Relaxed structures: Ta3Rh5

Biaxial strain was applied to Ta3Rh5 in the (010) plane. Positive strain is tensile. The atoms and the rest of the lattice relaxed, so that the only stress is the imposed one.

Ta3Rh5 (Cmmm), relaxed in PBEsol (GPAW):
{"group": "Cmmm", "cell": {"a": 7.586, "b": 8.049, "c": 3.941}, "sites": [["Rh", "2b", 0, 0.5, 0], ["Rh", "4e", 0.25, 0.25, 0], ["Rh", "4h", 0.2349, 0, 0.5], ["Ta", "2a", 0, 0, 0], ["Ta", "4j", 0, 0.2784, 0.5]]}

Ta3Rh5 (Cmmm), -2.4% biaxial strain in the (010) plane, relaxed in r2SCAN (VASP):
{"group": "Cmmm", "cell": {"a": 7.393, "b": 8.354, "c": 3.868}, "sites": [["Rh", "2b", 0, 0.5, 0], ["Rh", "4e", 0.25, 0.25, 0], ["Rh", "4h", 0.2315, 0, 0.5], ["Ta", "2a", 0, 0, 0], ["Ta", "4j", 0, 0.2823, 0.5]]}

Ta3Rh5 (Cmmm), -2.4% biaxial strain in the (010) plane, relaxed in PBEsol (GPAW):
{"group": "Cmmm", "cell": {"a": 7.405, "b": 8.271, "c": 3.846}, "sites": [["Rh", "2b", 0, 0.5, 0], ["Rh", "4e", 0.25, 0.25, 0], ["Rh", "4h", 0.2352, 0, 0.5], ["Ta", "2a", 0, 0, 0], ["Ta", "4j", 0, 0.2783, 0.5]]}

Ta3Rh5 (Cmmm), -1.2% biaxial strain in the (010) plane, relaxed in r2SCAN (VASP):
{"group": "Cmmm", "cell": {"a": 7.484, "b": 8.239, "c": 3.916}, "sites": [["Rh", "2b", 0, 0.5, 0], ["Rh", "4e", 0.25, 0.25, 0], ["Rh", "4h", 0.2313, 0, 0.5], ["Ta", "2a", 0, 0, 0], ["Ta", "4j", 0, 0.2825, 0.5]]}

Ta3Rh5 (Cmmm), -1.2% biaxial strain in the (010) plane, relaxed in PBEsol (GPAW):
{"group": "Cmmm", "cell": {"a": 7.496, "b": 8.158, "c": 3.893}, "sites": [["Rh", "2b", 0, 0.5, 0], ["Rh", "4e", 0.25, 0.25, 0], ["Rh", "4h", 0.2351, 0, 0.5], ["Ta", "2a", 0, 0, 0], ["Ta", "4j", 0, 0.2783, 0.5]]}

Ta3Rh5 (Cmmm), +1.2% biaxial strain in the (010) plane, relaxed in r2SCAN (VASP):
{"group": "Cmmm", "cell": {"a": 7.666, "b": 8.019, "c": 4.011}, "sites": [["Rh", "2b", 0, 0.5, 0], ["Rh", "4e", 0.25, 0.25, 0], ["Rh", "4h", 0.2309, 0, 0.5], ["Ta", "2a", 0, 0, 0], ["Ta", "4j", 0, 0.2828, 0.5]]}

Ta3Rh5 (Cmmm), +1.2% biaxial strain in the (010) plane, relaxed in PBEsol (GPAW):
{"group": "Cmmm", "cell": {"a": 7.678, "b": 7.938, "c": 3.988}, "sites": [["Rh", "2b", 0, 0.5, 0], ["Rh", "4e", 0.25, 0.25, 0], ["Rh", "4h", 0.235, 0, 0.5], ["Ta", "2a", 0, 0, 0], ["Ta", "4j", 0, 0.2782, 0.5]]}

Ta3Rh5 (Cmmm), +2.4% biaxial strain in the (010) plane, relaxed in r2SCAN (VASP):
{"group": "Cmmm", "cell": {"a": 7.757, "b": 7.909, "c": 4.059}, "sites": [["Rh", "2b", 0, 0.5, 0], ["Rh", "4e", 0.25, 0.25, 0], ["Rh", "4h", 0.231, 0, 0.5], ["Ta", "2a", 0, 0, 0], ["Ta", "4j", 0, 0.2826, 0.5]]}

Ta3Rh5 (Cmmm), +2.4% biaxial strain in the (010) plane, relaxed in PBEsol (GPAW):
{"group": "Cmmm", "cell": {"a": 7.769, "b": 7.82, "c": 4.035}, "sites": [["Rh", "2b", 0, 0.5, 0], ["Rh", "4e", 0.25, 0.25, 0], ["Rh", "4h", 0.2357, 0, 0.5], ["Ta", "2a", 0, 0, 0], ["Ta", "4j", 0, 0.2771, 0.5]]}

Ta3Rh5 (Cmmm), +2.4% biaxial strain in the (010) plane, other dimensions held, relaxed in r2SCAN (VASP):
{"group": "Cmmm", "cell": {"a": 7.757, "b": 8.128, "c": 4.059}, "sites": [["Rh", "2b", 0, 0.5, 0], ["Rh", "4e", 0.25, 0.25, 0], ["Rh", "4h", 0.2292, 0, 0.5], ["Ta", "2a", 0, 0, 0], ["Ta", "4j", 0, 0.2853, 0.5]]}

Ta3Rh5 (Cmmm), +2.4% biaxial strain in the (010) plane, other dimensions held, relaxed in PBEsol (GPAW):
{"group": "Cmmm", "cell": {"a": 7.769, "b": 8.049, "c": 4.035}, "sites": [["Rh", "2b", 0, 0.5, 0], ["Rh", "4e", 0.25, 0.25, 0], ["Rh", "4h", 0.2329, 0, 0.5], ["Ta", "2a", 0, 0, 0], ["Ta", "4j", 0, 0.2812, 0.5]]}
